Relaxed structures: La2Co2AlAs

In La2Co2AlAs, every La atom was replaced by Y, Ce or Gd. Each began in the structure of La2Co2AlAs, and the atoms and the lattice relaxed within its symmetry.

Y2Co2AlAs (P4mm), held on the lattice of La2Co2AlAs, spin-polarized, relaxed in PBE (VASP):
{"group": "P4mm", "cell": {"a": 4.215, "c": 7.117}, "sites": [["Al", "1a", 0, 0, 0.1798], ["As", "1b", 0.5, 0.5, 0.8189], ["Co", "2c", 0, 0.5, 0.9974], ["Y", "1a", 0, 0, 0.7144], ["Y", "1b", 0.5, 0.5, 0.2923]]}
